Relaxed structures: Ge2Sb4SeTe7

One point defect at a time was put into Ge2Sb4SeTe7: Se-on-Ge antisite (site 2 of 2); Te vacancy (site 5 of 7). The perfect cell has 28 atoms. Its lattice was held, and the atoms relaxed.

Ge2Sb4SeTe7 (P1), relaxed in r2SCAN+rVV10:
28
Lattice="-0.6454 -4.214 7.2592 0.6454 -4.214 -7.2592 13.9629 2.107 0.0384" pbc="T T T"
Sb 14.541 -2.108 -7.184
Ge 10.448 -2.109 -5.162
Se 2.262 -4.218 -4.675
Te 8.947 -4.215 -4.071
Te 5.874 -2.106 -3.143
Te 12.476 -2.107 -2.549
Sb 4.043 -4.214 -2.118
Ge 10.122 -4.217 -1.521
Ge 10.122 -0.003 -1.521
Te 1.962 -6.319 -1.048
Te 1.962 -2.105 -1.048
Te 8.61 -6.324 -0.443
Te 8.61 -2.11 -0.443
Sb 13.896 -2.108 0.075
Te 5.397 -4.213 0.512
Te 5.397 0.001 0.512
Te 12.032 -4.213 1.087
Te 12.032 0.001 1.087
Sb 3.589 -6.316 1.607
Sb 3.589 -2.102 1.607
Ge 9.803 -2.109 2.097
Se 1.616 -4.218 2.584
Te 8.302 -4.215 3.188
Sb -0.306 -6.316 3.571
Sb -0.306 -2.102 3.571
Te 5.229 -2.106 4.116
Te 11.831 -2.107 4.71
Sb 3.398 -4.214 5.141

Ge2Sb4SeTe7 (P1), relaxed in rVV10:
28
Lattice="-0.6628 -4.3192 7.4461 0.6628 -4.3192 -7.4461 13.9716 2.1596 0.0067" pbc="T T T"
Sb 14.588 -2.159 -7.397
Ge 10.375 -2.162 -5.323
Se 2.301 -4.318 -4.804
Te 8.843 -4.319 -4.206
Te 5.967 -2.16 -3.228
Te 12.479 -2.157 -2.646
Sb 4.124 -4.32 -2.173
Ge 10.041 -4.322 -1.594
Ge 10.041 -0.003 -1.594
Te 1.995 -6.477 -1.072
Te 1.995 -2.158 -1.072
Te 8.498 -6.48 -0.485
Te 8.498 -2.16 -0.485
Sb 13.925 -2.159 0.049
Te 5.505 -4.32 0.518
Te 5.505 -0.001 0.518
Te 12.037 -4.316 1.09
Te 12.037 0.003 1.09
Sb 3.674 -6.48 1.639
Sb 3.674 -2.161 1.639
Ge 9.712 -2.162 2.123
Se 1.638 -4.318 2.642
Te 8.18 -4.319 3.24
Sb -0.307 -6.478 3.666
Sb -0.307 -2.159 3.666
Te 5.304 -2.16 4.218
Te 11.816 -2.157 4.801
Sb 3.461 -4.32 5.273

A neutral Se-on-Ge antisite (site 2 of 2) in Ge2Sb4SeTe7 (P1), 28-atom cell, relaxed in r2SCAN+rVV10:
28
Lattice="-0.6454 -4.214 7.2592 0.6454 -4.214 -7.2592 13.9629 2.107 0.0384" pbc="T T T"
Sb 0.673 -4.218 -7.208
Ge 10.594 -2.095 -5.131
Se 2.281 -4.232 -4.685
Te 8.956 -4.21 -4.371
Te 5.929 -2.103 -3.141
Te 12.494 -2.141 -2.527
Sb 4.125 -4.217 -2.112
Se 9.096 -4.219 -1.6
Ge 10.258 0 -1.509
Te 1.985 -2.113 -1.068
Te 2.014 -6.313 -1.045
Te 8.567 -6.593 -0.268
Te 8.578 -1.853 -0.279
Sb 0.003 -4.209 0.048
Te 5.433 -4.209 0.518
Te 5.36 -0.008 0.509
Te 12.056 -4.216 1.028
Te 12.101 0.006 1.094
Sb 3.628 -6.313 1.604
Sb 3.539 -2.108 1.597
Ge 9.954 -2.116 2.131
Se 1.618 -4.2 2.574
Te 8.397 -4.211 3.205
Sb 13.565 -4.21 3.598
Sb -0.242 -2.107 3.568
Te 5.264 -2.109 4.103
Te 11.852 -2.071 4.736
Sb 3.438 -4.211 5.128

A neutral Se-on-Ge antisite (site 2 of 2) in Ge2Sb4SeTe7 (P1), 28-atom cell, relaxed in rVV10:
28
Lattice="-0.6628 -4.3192 7.4461 0.6628 -4.3192 -7.4461 13.9716 2.1596 0.0067" pbc="T T T"
Sb 0.702 -4.324 -7.39
Ge 10.512 -2.152 -5.296
Se 2.317 -4.337 -4.804
Te 8.876 -4.343 -4.458
Te 6.006 -2.149 -3.231
Te 12.487 -2.194 -2.626
Sb 4.192 -4.321 -2.17
Se 9.148 -4.317 -1.655
Ge 10.19 -0.001 -1.597
Te 2.036 -6.468 -1.074
Te 2.011 -2.172 -1.096
Te 8.487 -6.71 -0.359
Te 8.496 -1.895 -0.309
Sb 0.002 -4.316 0.046
Te 5.523 -4.311 0.529
Te 5.449 -0.002 0.516
Te 12.049 -4.331 1.028
Te 12.097 0.008 1.093
Sb 3.697 -6.465 1.644
Sb 3.608 -2.167 1.634
Ge 9.878 -2.183 2.164
Se 1.646 -4.302 2.64
Te 8.268 -4.322 3.25
Sb 13.564 -4.318 3.663
Sb -0.246 -2.16 3.664
Te 5.323 -2.172 4.195
Te 11.834 -2.125 4.831
Sb 3.478 -4.316 5.255

A neutral Te vacancy (site 5 of 7) in Ge2Sb4SeTe7 (P1), 28-atom cell, relaxed in r2SCAN+rVV10:
27
Lattice="-0.6454 -4.214 7.2592 0.6454 -4.214 -7.2592 13.9629 2.107 0.0384" pbc="T T T"
Ge 10.44 -2.11 -5.147
Se 2.209 -4.164 -4.709
Te 8.896 -4.182 -4.073
Te 12.44 -2.081 -2.533
Sb 4.217 -3.885 -2.119
Ge 10.116 -4.206 -1.548
Ge 10.065 -0.008 -1.542
Te 2.075 -6.322 -1.051
Te 2.003 -2.105 -1.024
Te 8.58 -2.121 -0.47
Te 8.607 -6.307 -0.44
Sb 13.957 -6.262 0.088
Sb 13.952 -2.163 0.09
Te 5.381 -4.198 0.496
Te 5.38 -0.02 0.494
Te 12.058 -4.21 1.111
Te 12.031 0.001 1.057
Sb 3.377 -6.325 1.514
Sb 3.718 -2.11 1.714
Ge 9.736 -2.101 2.096
Se 1.558 -4.262 2.552
Te 8.25 -4.241 3.183
Sb -0.243 -6.32 3.592
Sb 13.442 -0.002 3.568
Te 5.224 -2.106 4.204
Te 11.796 -2.13 4.727
Sb 3.57 -4.553 5.138

A neutral Te vacancy (site 5 of 7) in Ge2Sb4SeTe7 (P1), 28-atom cell, relaxed in rVV10:
27
Lattice="-0.6628 -4.3192 7.4461 0.6628 -4.3192 -7.4461 13.9716 2.1596 0.0067" pbc="T T T"
Ge 10.35 -2.16 -5.3
Se 2.284 -4.287 -4.806
Te 8.79 -4.287 -4.187
Te 12.471 -2.142 -2.626
Sb 4.241 -4.064 -2.219
Ge 10.034 -4.312 -1.602
Ge 9.993 -0.01 -1.609
Te 2.135 -6.477 -1.054
Te 2.021 -2.159 -1.06
Te 8.493 -6.469 -0.478
Te 8.472 -2.172 -0.508
Sb -0.002 -8.588 0.046
Sb -0.005 -4.367 0.051
Te 5.487 -4.312 0.489
Te 5.488 -0.011 0.491
Te 12.058 -4.315 1.114
Te 12.05 0.002 1.076
Sb 3.533 -6.479 1.579
Sb 3.776 -2.162 1.697
Ge 9.641 -2.159 2.13
Se 1.616 -4.353 2.64
Te 8.12 -4.349 3.25
Sb 13.526 -0.001 3.634
Sb -0.234 -6.48 3.685
Te 5.271 -2.159 4.281
Te 11.81 -2.179 4.819
Sb 3.575 -4.573 5.232
